Relaxed structures: VWO5

In VWO5, every V atom was replaced by Mo or Sn. Each began in the structure of VWO5, and the atoms and the lattice relaxed within its symmetry.

SnWO5 (Amm2), held on the lattice of VWO5, relaxed in PBEsol (VASP):
{"group": "Amm2", "cell": {"a": 3.723, "b": 3.753, "c": 12.467}, "sites": [["O", "2a", 0, 0, 0.3294], ["O", "2a", 0, 0, 0.6902], ["O", "2a", 0, 0, 0.9883], ["O", "2b", 0.5, 0, 0.1596], ["O", "2b", 0.5, 0, 0.8441], ["Sn", "2a", 0, 0, 0.1419], ["W", "2a", 0, 0, 0.8466]]}
